Orthorhombic Mg2FePN4 from first principles

Mg2FePN4 was modelled from Zn2MnPN4 (I-42m) by replacing Zn by Mg, then replacing Mn by Fe.

Method
Structure relaxed by PBEsol in our DFT code. Also run on that structure: MS-B86bl (VASP). Relaxed separately: the machine-learned potential MACE-MPA-0.

Computing times, on virtual CPUs of a shared AMD EPYC server
Method | k-points | One run
PBEsol (our DFT code) | 6×6×5 | 91 s on 1 CPU
MS-B86bl (VASP) | 6×6×5 | not given
r2SCAN (VASP) | 6×6×5 | not given
HSE06 (our DFT code) | 6×6×5 | 93 s on 8 CPUs
MACE-MPA-0 | n/a | under 1 s on 1 CPU
One run is the wall time to compute the 16-atom cell from scratch, at fixed geometry with those k-points, plus any analysis of its bands, orbitals and charges, which differs between methods.

To within 0.02 Å, the relaxed crystal has the higher symmetry I-42m. In a test of crystals so near a higher symmetry, about one in twenty had stopped over 1 meV per atom short of its minimum. The formation energy's elemental references include orthorhombic P. MS-B86bl is a meta-GGA “made simple”, meant for molecules on metals. MS-B86bl typically makes a semiconductor's gap 0.8 eV too narrow. Bulk Mg2FePN4 was computed with one antiparallel order, which can lower its symmetry. At its relaxed geometry under PBEsol, the parallel order ends about 30 meV per magnetic atom higher, and no other order was tried.

Structure
data_Mg2FePN4
_symmetry_space_group_name_H-M 'Fmm2'
_symmetry_Int_Tables_number 42
_cell_length_a 6.218
_cell_length_b 6.222
_cell_length_c 9.071
_cell_angle_alpha 90
_cell_angle_beta 90
_cell_angle_gamma 90
loop_
_atom_site_label
_atom_site_fract_x
_atom_site_fract_y
_atom_site_fract_z
N1 0 0.2202 0.3958
N2 0.2796 0 0.1043
P1 0 0 0.5
Fe1 0 0 0.9998
Mg1 0.25 0.25 0.25

Properties
Band gap (eV): PBEsol gives 0.00, MS-B86bl gives 0.45
Formation energy (eV/atom): PBEsol gives −0.605, MACE-MPA-0 gives −0.576
Volume per atom (Å³): PBEsol gives 10.97, MACE-MPA-0 gives 11.36
Bulk modulus (GPa): MACE-MPA-0 gives 159

It has no band gap in PBEsol, and the states at the Fermi level are mainly Fe d and N p. PBEsol+DMFT in the program w2dynamics has no result, as it moved more charge than its fixed density allows.

Stability
At 0 K, MACE-MPA-0 finds no imaginary vibration at the zone centre.